Relaxed structures: CoNi2Ag

In CoNi2Ag, every Co atom was replaced by Fe, Ru or Ir. Each began in the structure of CoNi2Ag, and the atoms and the lattice relaxed within its symmetry.

FeNi2Ag (R-3m), spin-polarized, relaxed in PBEsol:
{"group": "R-3m", "cell": {"a": 2.606, "c": 25.077}, "sites": [["Ag", "3b", 0, 0, 0.5], ["Fe", "3a", 0, 0, 0], ["Ni", "6c", 0, 0, 0.2567]]}

FeNi2Ag (R-3m), spin-polarized, relaxed in HSE06:
{"group": "R-3m", "cell": {"a": 2.739, "c": 25.02}, "sites": [["Ag", "3b", 0, 0, 0.5], ["Fe", "3a", 0, 0, 0], ["Ni", "6c", 0, 0, 0.2586]]}

RuNi2Ag (R-3m), relaxed in PBEsol:
{"group": "R-3m", "cell": {"a": 2.641, "c": 25.373}, "sites": [["Ag", "3b", 0, 0, 0.5], ["Ni", "6c", 0, 0, 0.2546], ["Ru", "3a", 0, 0, 0]]}

RuNi2Ag (R-3m), relaxed in HSE06:
{"group": "R-3m", "cell": {"a": 2.657, "c": 25.503}, "sites": [["Ag", "3b", 0, 0, 0.5], ["Ni", "6c", 0, 0, 0.2557], ["Ru", "3a", 0, 0, 0]]}

IrNi2Ag (R-3m), relaxed in PBEsol:
{"group": "R-3m", "cell": {"a": 2.663, "c": 25.34}, "sites": [["Ag", "3b", 0, 0, 0.5], ["Ir", "3a", 0, 0, 0], ["Ni", "6c", 0, 0, 0.2538]]}

IrNi2Ag (R-3m), relaxed in HSE06:
{"group": "R-3m", "cell": {"a": 2.687, "c": 25.391}, "sites": [["Ag", "3b", 0, 0, 0.5], ["Ir", "3a", 0, 0, 0], ["Ni", "6c", 0, 0, 0.2553]]}

RuNi2Ag (R-3m), held on the lattice of CoNi2Ag, relaxed in r2SCAN:
{"group": "R-3m", "cell": {"a": 2.596, "c": 25.415}, "sites": [["Ag", "3b", 0, 0, 0.5], ["Ni", "6c", 0, 0, 0.2544], ["Ru", "3a", 0, 0, 0]]}

RuNi2Ag (R-3m), held on the lattice of CoNi2Ag, relaxed in PBEsol:
{"group": "R-3m", "cell": {"a": 2.584, "c": 25.04}, "sites": [["Ag", "3b", 0, 0, 0.5], ["Ni", "6c", 0, 0, 0.2538], ["Ru", "3a", 0, 0, 0]]}

RuNi2Ag (R-3m), held on the lattice of CoNi2Ag, relaxed in HSE06:
{"group": "R-3m", "cell": {"a": 2.761, "c": 25.268}, "sites": [["Ag", "3b", 0, 0, 0.5], ["Ni", "6c", 0, 0, 0.2565], ["Ru", "3a", 0, 0, 0]]}
